Relaxed structures: MoCoGe

Films of MoCoGe with (001) faces were cut to different thicknesses. Each has the bulk's composition, and bare surfaces. Indices refer to the conventional cell of the ordered crystal (Pnma). The in-plane lattice was held at the bulk's, and all atoms relaxed.

MoCoGe (Pnma), relaxed in r2SCAN:
{"group": "Pnma", "cell": {"a": 6.081, "b": 3.724, "c": 6.982}, "sites": [["Co", "4c", 0.1462, 0.25, 0.443], ["Ge", "4c", 0.2286, 0.75, 0.6251], ["Mo", "4c", 0.0269, 0.25, 0.8265]]}

MoCoGe (Pnma), relaxed in r2SCAN+rVV10:
{"group": "Pnma", "cell": {"a": 6.068, "b": 3.71, "c": 6.969}, "sites": [["Co", "4c", 0.1464, 0.25, 0.4428], ["Ge", "4c", 0.2285, 0.75, 0.6252], ["Mo", "4c", 0.0268, 0.25, 0.8266]]}

The (001) surface of MoCoGe (Pnma), 3.5 Å film, relaxed in r2SCAN:
6
Lattice="6.1059 0 0 0 3.7037 0 0 0 15.4757" pbc="T T F"
Ge 4.959 0.926 6.447
Mo 2.875 2.778 6.97
Co 0.873 0.926 7.673
Co 5.233 2.778 7.802
Mo 3.231 0.926 8.506
Ge 1.147 2.778 9.029

The (001) surface of MoCoGe (Pnma), 3.5 Å film, relaxed in PBEsol:
6
Lattice="6.0088 0 0 0 3.7434 0 0 0 15.4757" pbc="T T F"
Ge 4.859 0.936 6.429
Mo 2.806 2.808 6.978
Co 0.851 0.936 7.696
Co 5.158 2.808 7.78
Mo 3.202 0.936 8.498
Ge 1.149 2.808 9.047

The (001) surface of MoCoGe (Pnma), 3.5 Å film, relaxed in r2SCAN+rVV10:
6
Lattice="6.0883 0 0 0 3.6937 0 0 0 15.4757" pbc="T T F"
Ge 4.943 0.923 6.441
Mo 2.861 2.77 6.968
Co 0.867 0.923 7.674
Co 5.221 2.77 7.801
Mo 3.227 0.923 8.508
Ge 1.146 2.77 9.035

The (001) surface of MoCoGe (Pnma), 6.9 Å film, relaxed in r2SCAN:
12
Lattice="6.1059 0 0 0 3.7037 0 0 0 18.9492" pbc="T T F"
Ge 4.893 0.926 6.476
Mo 2.929 2.778 6.835
Co 0.856 0.926 7.517
Co 5.162 2.778 8.003
Mo 3.22 0.926 8.596
Ge 1.258 2.778 8.775
Ge 4.311 2.778 10.174
Mo 0.167 0.926 10.354
Co 2.109 2.778 10.946
Co 3.909 0.926 11.432
Mo 5.982 2.778 12.114
Ge 1.84 0.926 12.473

The (001) surface of MoCoGe (Pnma), 6.9 Å film, relaxed in PBEsol:
12
Lattice="6.0088 0 0 0 3.7434 0 0 0 18.9492" pbc="T T F"
Ge 4.795 0.936 6.473
Mo 2.858 2.808 6.862
Co 0.84 0.936 7.571
Co 5.093 2.808 7.964
Mo 3.186 0.936 8.602
Ge 1.255 2.808 8.818
Ge 4.26 2.808 10.132
Mo 0.181 0.936 10.347
Co 2.089 2.808 10.985
Co 3.844 0.936 11.378
Mo 5.862 2.808 12.088
Ge 1.791 0.936 12.476

The (001) surface of MoCoGe (Pnma), 6.9 Å film, relaxed in r2SCAN+rVV10:
12
Lattice="6.0883 0 0 0 3.6937 0 0 0 18.9492" pbc="T T F"
Ge 4.875 0.923 6.483
Mo 2.913 2.77 6.834
Co 0.858 0.923 7.507
Co 5.147 2.77 8.013
Mo 3.214 0.923 8.611
Ge 1.257 2.77 8.771
Ge 4.301 2.77 10.178
Mo 0.17 0.923 10.338
Co 2.103 2.77 10.936
Co 3.902 0.923 11.442
Mo 5.958 2.77 12.116
Ge 1.831 0.923 12.466

The (001) surface of MoCoGe (Pnma), 10.4 Å film, relaxed in r2SCAN:
18
Lattice="6.1059 0 0 0 3.7037 0 0 0 22.4227" pbc="T T F"
Ge 4.98 0.926 6.502
Mo 3.045 2.778 6.84
Co 0.983 0.926 7.395
Co 5.206 2.778 8.106
Mo 3.359 0.926 8.684
Ge 1.357 2.778 8.667
Mo 0.132 0.926 10.003
Ge 4.418 2.778 10.321
Co 2.155 2.778 10.822
Co 3.951 0.926 11.601
Ge 1.688 0.926 12.101
Mo 5.974 2.778 12.42
Mo 2.747 2.778 13.739
Ge 4.749 0.926 13.756
Co 0.9 0.926 14.317
Co 5.123 2.778 15.028
Mo 3.061 0.926 15.583
Ge 1.126 2.778 15.921

The (001) surface of MoCoGe (Pnma), 10.4 Å film, relaxed in PBEsol:
18
Lattice="6.0088 0 0 0 3.7434 0 0 0 22.4227" pbc="T T F"
Ge 4.897 0.936 6.56
Mo 2.98 2.808 6.874
Co 1.035 0.936 7.389
Co 5.123 2.808 8.128
Ge 1.35 2.808 8.701
Mo 3.319 0.936 8.751
Mo 0.124 0.936 9.953
Ge 4.386 2.808 10.353
Co 2.128 2.808 10.846
Co 3.881 0.936 11.577
Ge 1.623 0.936 12.069
Mo 5.885 2.808 12.47
Ge 4.659 0.936 13.721
Mo 2.69 2.808 13.671
Co 0.886 0.936 14.294
Co 4.974 2.808 15.034
Mo 3.029 0.936 15.548
Ge 1.112 2.808 15.863

The (001) surface of MoCoGe (Pnma), 10.4 Å film, relaxed in r2SCAN+rVV10:
18
Lattice="6.0883 0 0 0 3.6937 0 0 0 22.4227" pbc="T T F"
Ge 4.959 0.923 6.511
Mo 3.027 2.77 6.839
Co 0.982 0.923 7.392
Co 5.188 2.77 8.113
Mo 3.346 0.923 8.7
Ge 1.352 2.77 8.67
Mo 0.132 0.923 10.002
Ge 4.408 2.77 10.326
Co 2.15 2.77 10.82
Co 3.938 0.923 11.603
Ge 1.68 0.923 12.097
Mo 5.957 2.77 12.421
Mo 2.743 2.77 13.722
Ge 4.736 0.923 13.752
Co 0.9 0.923 14.31
Co 5.106 2.77 15.031
Mo 3.062 0.923 15.584
Ge 1.13 2.77 15.912

The (001) surface of MoCoGe (Pnma), 13.9 Å film, relaxed in r2SCAN:
24
Lattice="6.1059 0 0 0 3.7037 0 0 0 25.8962" pbc="T T F"
Ge 4.933 0.926 6.475
Mo 2.996 2.778 6.824
Co 0.922 0.926 7.392
Co 5.153 2.778 8.084
Ge 1.305 2.778 8.648
Mo 3.31 0.926 8.653
Mo 0.084 0.926 9.989
Ge 4.375 2.778 10.299
Co 2.12 2.778 10.809
Co 3.916 0.926 11.611
Ge 1.623 0.926 12.072
Mo 5.899 2.778 12.414
Mo 2.846 2.778 13.482
Ge 4.676 0.926 13.824
Co 0.863 0.926 14.285
Co 5.173 2.778 15.087
Ge 1.322 2.778 15.597
Mo 3.137 0.926 15.907
Mo 0.257 0.926 17.243
Ge 4.358 2.778 17.248
Co 2.1 2.778 17.813
Co 3.975 0.926 18.504
Mo 6.049 2.778 19.072
Ge 1.88 0.926 19.421

The (001) surface of MoCoGe (Pnma), 13.9 Å film, relaxed in PBEsol:
24
Lattice="6.0088 0 0 0 3.7434 0 0 0 25.8962" pbc="T T F"
Ge 4.839 0.936 6.559
Mo 2.921 2.808 6.873
Co 0.973 0.936 7.39
Co 5.061 2.808 8.125
Ge 1.287 2.808 8.694
Mo 3.264 0.936 8.751
Mo 0.072 0.936 9.958
Ge 4.334 2.808 10.348
Co 2.085 2.808 10.84
Co 3.849 0.936 11.617
Ge 1.561 0.936 12.061
Mo 5.808 2.808 12.463
Mo 2.803 2.808 13.433
Ge 4.565 0.936 13.835
Co 0.845 0.936 14.279
Co 5.09 2.808 15.056
Ge 1.329 2.808 15.548
Mo 3.077 0.936 15.938
Mo 0.259 0.936 17.145
Ge 4.291 2.808 17.202
Co 2.057 2.808 17.772
Co 3.978 0.936 18.506
Mo 5.925 2.808 19.023
Ge 1.834 0.936 19.338

The (001) surface of MoCoGe (Pnma), 13.9 Å film, relaxed in r2SCAN+rVV10:
24
Lattice="6.0883 0 0 0 3.6937 0 0 0 25.8962" pbc="T T F"
Ge 4.914 0.923 6.49
Mo 2.978 2.77 6.829
Co 0.925 0.923 7.392
Co 5.137 2.77 8.097
Mo 3.299 0.923 8.677
Ge 1.301 2.77 8.657
Mo 0.086 0.923 9.993
Ge 4.366 2.77 10.308
Co 2.116 2.77 10.812
Co 3.905 0.923 11.615
Ge 1.618 0.923 12.073
Mo 5.884 2.77 12.418
Mo 2.84 2.77 13.478
Ge 4.662 0.923 13.823
Co 0.861 0.923 14.282
Co 5.16 2.77 15.084
Ge 1.322 2.77 15.588
Mo 3.13 0.923 15.904
Mo 0.255 0.923 17.219
Ge 4.345 2.77 17.239
Co 2.093 2.77 17.799
Co 3.969 0.923 18.505
Mo 6.023 2.77 19.068
Ge 1.869 0.923 19.406
